Relaxed structures: Te4As3PS2

In Te4As3PS2, every S atom was replaced by O or Se. Each began in the structure of Te4As3PS2, and the atoms and the lattice relaxed within its symmetry.

Te4As3PS2 (Cm), relaxed in LDA (SIESTA):
{"group": "Cm", "cell": {"a": 18.718, "b": 3.853, "c": 6.701, "beta": 96.73}, "sites": [["As", "2a", 0.0818, 0.5, 0.1933], ["As", "2a", 0.4198, 0.5, 0.3093], ["As", "2a", 0.4201, 0, 0.806], ["P", "2a", 0.0791, 0, 0.6937], ["S", "2a", 0.0022, 0, 0.9883], ["S", "2a", 0.0032, 0.5, 0.5115], ["Te", "2a", 0.1657, 0.5, 0.8774], ["Te", "2a", 0.168, 0, 0.3994], ["Te", "2a", 0.33, 0.5, 0.6092], ["Te", "2a", 0.3302, 0, 0.1118]]}

Te4As3PSe2 (Cm), relaxed in LDA (SIESTA):
{"group": "Cm", "cell": {"a": 18.959, "b": 3.919, "c": 6.806, "beta": 96.8}, "sites": [["As", "2a", 0.0874, 0.5, 0.1961], ["As", "2a", 0.4134, 0, 0.8042], ["As", "2a", 0.4139, 0.5, 0.3056], ["P", "2a", 0.0863, 0, 0.6943], ["Se", "2a", 0.0017, 0, 0.9937], ["Se", "2a", 0.0031, 0.5, 0.5076], ["Te", "2a", 0.17, 0.5, 0.8791], ["Te", "2a", 0.1722, 0, 0.4017], ["Te", "2a", 0.3258, 0, 0.11], ["Te", "2a", 0.3261, 0.5, 0.6077]]}

Te4As3PSe2 (Cm), held on the lattice of Te4As3PS2, relaxed in rVV10 (our DFT code):
{"group": "Cm", "cell": {"a": 19.607, "b": 3.96, "c": 6.958, "beta": 97.33}, "sites": [["As", "2a", 0.0818, 0, 0.697], ["As", "2a", 0.0939, 0.5, 0.195], ["As", "2a", 0.4192, 0, 0.7981], ["P", "2a", 0.4026, 0.5, 0.3049], ["Se", "2a", 0.0011, 0, 0.9984], ["Se", "2a", 0.4968, 0, 0.5019], ["Te", "2a", 0.173, 0.5, 0.8906], ["Te", "2a", 0.1739, 0, 0.4005], ["Te", "2a", 0.3281, 0, 0.1127], ["Te", "2a", 0.3296, 0.5, 0.6009]]}
